Relaxed structures: HfTa2C3

Biaxial strain was applied to HfTa2C3 in the (0001) plane. Positive strain is tensile. Indices refer to the conventional cell of the ordered crystal (P-3m1). On the cubic axes of the simpler crystal in which Hf and Ta aren't told apart, (0001) is of the type {111}. The atoms and the rest of the lattice relaxed, so that the only stress is the imposed one.

HfTa2C3 (P-3m1), -1.2% biaxial strain in the (0001) plane, relaxed in PBE (GPAW):
{"group": "P-3m1", "cell": {"a": 3.167, "c": 7.911}, "sites": [["C", "1b", 0, 0, 0.5], ["C", "2d", "1/3", "2/3", 0.1752], ["Hf", "1a", 0, 0, 0], ["Ta", "2d", "1/3", "2/3", 0.6627]]}

HfTa2C3 (P-3m1), -2.4% biaxial strain in the (0001) plane, relaxed in PBE (GPAW):
{"group": "P-3m1", "cell": {"a": 3.128, "c": 7.977}, "sites": [["C", "1b", 0, 0, 0.5], ["C", "2d", "1/3", "2/3", 0.1751], ["Hf", "1a", 0, 0, 0], ["Ta", "2d", "1/3", "2/3", 0.6631]]}

HfTa2C3 (P-3m1), -3.6% biaxial strain in the (0001) plane, relaxed in PBE (GPAW):
{"group": "P-3m1", "cell": {"a": 3.09, "c": 8.048}, "sites": [["C", "1b", 0, 0, 0.5], ["C", "2d", "1/3", "2/3", 0.1751], ["Hf", "1a", 0, 0, 0], ["Ta", "2d", "1/3", "2/3", 0.6636]]}

HfTa2C3 (P-3m1), -3.6% biaxial strain in the (0001) plane, other dimensions held, relaxed in PBE (GPAW):
{"group": "P-3m1", "cell": {"a": 3.09, "c": 7.847}, "sites": [["C", "1b", 0, 0, 0.5], ["C", "2d", "1/3", "2/3", 0.1747], ["Hf", "1a", 0, 0, 0], ["Ta", "2d", "1/3", "2/3", 0.6633]]}
